Relaxed structures: Ti2HfCN2

In Ti2HfCN2, one Ti atom in 10 (site 2 of 2) was replaced by Zr, Nb or Pb. All runs used one cell of 30 atoms, in which the atoms and the lattice relaxed.

Ti2HfCN2 (Imm2), relaxed in r2SCAN:
{"group": "Imm2", "cell": {"a": 3.102, "b": 4.36, "c": 9.322}, "sites": [["C", "2b", 0, 0.5, 0.3274], ["Hf", "2a", 0, 0, 0.999], ["N", "2b", 0, 0.5, 0.6718], ["N", "2b", 0, 0.5, 0.9995], ["Ti", "2a", 0, 0, 0.3302], ["Ti", "2a", 0, 0, 0.6721]]}

Zr substituting for Ti (site 2 of 2) in Ti2HfCN2 (Imm2), 1 in 10, relaxed in r2SCAN:
30
Lattice="4.6772 2.1951 -4.6863 4.6772 2.1951 4.6863 6.2368 -4.3914 0" pbc="T T T"
N 7.796 -0.001 -4.683
Hf 4.677 2.195 -4.655
C 9.355 -2.201 -3.07
Ti 6.232 0.007 -3.092
Ti 9.359 -0.009 -3.092
C 6.236 2.2 -3.07
Ti 7.817 -2.163 -1.606
N 4.677 0.002 -1.608
N 7.796 -0.001 -1.608
N 10.914 -0.003 -1.608
Ti 4.677 2.195 -1.632
Ti 7.774 2.161 -1.606
N 6.235 -2.201 0.012
N 9.319 -2.195 -0.033
Hf 3.111 -0.024 0.008
Hf 6.244 -0.025 0.003
Hf 9.347 0.024 0.003
Hf 12.48 0.023 0.008
N 6.272 2.194 -0.033
N 9.356 2.2 0.012
Ti 7.769 -2.192 1.596
C 4.684 -0.061 1.616
C 7.796 -0.001 1.615
C 10.907 0.06 1.616
Zr 4.677 2.195 1.572
Ti 7.822 2.191 1.596
N 9.322 -2.195 3.111
Ti 6.246 -0.027 3.073
Ti 9.345 0.026 3.073
N 6.269 2.194 3.111

Zr substituting for Ti (site 2 of 2) in Ti2HfCN2 (Imm2), 1 in 10, relaxed in PBEsol:
30
Lattice="4.645 2.1821 -4.6497 4.645 2.1821 4.6497 6.1942 -4.3661 0" pbc="T T T"
N 7.742 -0.001 -4.644
Hf 4.645 2.182 -4.627
Ti 6.19 0.01 -3.073
Ti 9.294 -0.012 -3.073
C 9.291 -2.19 -3.041
C 6.194 2.188 -3.041
Ti 7.757 -2.155 -1.581
N 4.645 0.003 -1.604
N 7.742 -0.001 -1.605
N 10.839 -0.005 -1.604
Ti 4.645 2.182 -1.606
Ti 7.727 2.153 -1.581
N 6.192 -2.188 0.011
N 9.251 -2.183 -0.034
Hf 3.093 -0.022 0.003
Hf 6.201 -0.022 -0.003
Hf 9.283 0.02 -0.003
Hf 12.391 0.02 0.003
N 6.233 2.181 -0.034
N 9.292 2.187 0.011
Ti 7.719 -2.181 1.578
C 4.653 -0.064 1.61
C 7.742 -0.001 1.609
C 10.831 0.062 1.61
Zr 4.645 2.182 1.556
Ti 7.765 2.179 1.578
N 9.255 -2.183 3.081
Ti 6.202 -0.024 3.063
Ti 9.282 0.022 3.063
N 6.229 2.181 3.081

Nb substituting for Ti (site 2 of 2) in Ti2HfCN2 (Imm2), 1 in 10, relaxed in r2SCAN:
30
Lattice="4.664 2.1831 -4.675 4.664 2.1831 4.675 6.221 -4.3712 0" pbc="T T T"
N 7.775 -0.002 -4.674
Hf 4.664 2.183 -4.656
C 9.33 -2.188 -3.059
Ti 6.217 -0.016 -3.082
Ti 9.332 0.011 -3.082
C 6.219 2.183 -3.059
Ti 7.779 -2.192 -1.613
N 4.666 0.003 -1.605
N 7.775 -0.002 -1.603
N 10.883 -0.008 -1.605
Ti 4.664 2.183 -1.617
Ti 7.77 2.187 -1.613
N 6.222 -2.19 0.004
N 9.304 -2.186 -0.018
Hf 3.109 -0.008 0.007
Hf 6.221 -0.009 0.006
Hf 9.328 0.004 0.006
Hf 12.44 0.003 0.007
N 6.245 2.181 -0.018
N 9.327 2.185 0.004
Ti 7.771 -2.179 1.589
C 4.664 -0.039 1.61
C 7.775 -0.002 1.612
C 10.885 0.035 1.61
Nb 4.664 2.183 1.596
Ti 7.779 2.174 1.589
N 9.304 -2.185 3.096
Ti 6.218 -0.001 3.061
Ti 9.331 -0.004 3.061
N 6.245 2.181 3.096

Nb substituting for Ti (site 2 of 2) in Ti2HfCN2 (Imm2), 1 in 10, relaxed in PBEsol:
30
Lattice="4.6307 2.1712 -4.6378 4.6307 2.1712 4.6378 6.1772 -4.3486 0" pbc="T T T"
N 7.719 -0.003 -4.636
Hf 4.631 2.171 -4.626
Ti 6.174 -0.013 -3.064
Ti 9.265 0.006 -3.064
C 9.264 -2.178 -3.029
C 6.175 2.171 -3.029
Ti 7.724 -2.176 -1.586
N 4.632 0.002 -1.6
N 7.719 -0.003 -1.599
N 10.806 -0.008 -1.6
Ti 4.631 2.171 -1.59
Ti 7.714 2.17 -1.586
N 6.177 -2.179 0.004
N 9.239 -2.176 -0.017
Hf 3.087 -0.008 0.002
Hf 6.177 -0.01 0.001
Hf 9.261 0.004 0.001
Hf 12.351 0.002 0.002
N 6.2 2.169 -0.017
N 9.261 2.172 0.004
Ti 7.716 -2.17 1.571
C 4.631 -0.038 1.604
C 7.719 -0.003 1.605
C 10.807 0.031 1.604
Nb 4.631 2.171 1.574
Ti 7.723 2.163 1.571
N 9.239 -2.175 3.062
Ti 6.176 -0.005 3.05
Ti 9.262 -0.001 3.05
N 6.199 2.169 3.062

Pb substituting for Ti (site 2 of 2) in Ti2HfCN2 (Imm2), 1 in 10, relaxed in r2SCAN:
30
Lattice="4.718 2.1981 -4.7267 4.718 2.1981 4.7267 6.3018 -4.4201 0" pbc="T T T"
N 7.869 -0.012 -4.715
Hf 4.718 2.198 -4.716
C 9.438 -2.228 -3.113
Ti 9.452 -0.081 -3.137
Ti 6.286 0.057 -3.137
C 6.3 2.204 -3.113
Ti 4.718 2.198 -1.687
Ti 7.869 -2.126 -1.626
N 4.721 0.01 -1.605
N 7.869 -0.012 -1.617
N 11.017 -0.034 -1.605
Ti 7.869 2.102 -1.626
N 9.301 -2.208 -0.129
N 6.437 2.185 -0.129
N 6.288 -2.215 0.009
Hf 3.155 -0.004 0.026
Hf 6.317 -0.034 0.004
Hf 9.421 0.01 0.004
Hf 12.583 -0.02 0.026
N 9.45 2.191 0.009
Ti 7.815 -2.225 1.639
C 7.869 -0.012 1.634
Pb 4.718 2.198 1.557
Ti 7.923 2.201 1.639
C 4.755 -0.138 1.664
C 10.983 0.114 1.664
Ti 6.328 -0.082 3.123
Ti 9.409 0.058 3.123
N 9.34 -2.185 3.191
N 6.398 2.161 3.191

Pb substituting for Ti (site 2 of 2) in Ti2HfCN2 (Imm2), 1 in 10, relaxed in PBEsol:
30
Lattice="4.6848 2.1839 -4.688 4.6848 2.1839 4.688 6.259 -4.3946 0" pbc="T T T"
N 7.814 -0.013 -4.674
Hf 4.685 2.184 -4.681
C 9.374 -2.218 -3.081
Ti 9.387 -0.079 -3.114
Ti 6.242 0.052 -3.114
C 6.255 2.191 -3.081
Ti 4.685 2.184 -1.662
Ti 7.807 -2.116 -1.605
N 4.69 0.01 -1.602
N 7.814 -0.013 -1.615
N 10.939 -0.037 -1.602
Ti 7.821 2.089 -1.605
N 9.239 -2.198 -0.122
N 6.39 2.172 -0.122
N 6.246 -2.203 0.008
Hf 3.139 -0.006 0.023
Hf 6.274 -0.032 -0.004
Hf 9.355 0.006 -0.004
Hf 12.489 -0.021 0.023
N 9.383 2.176 0.008
Pb 4.685 2.184 1.544
Ti 7.759 -2.21 1.617
C 7.814 -0.013 1.627
Ti 7.87 2.183 1.617
C 4.723 -0.13 1.653
C 10.906 0.103 1.653
Ti 6.287 -0.08 3.115
Ti 9.342 0.053 3.115
N 9.275 -2.176 3.155
N 6.354 2.149 3.155
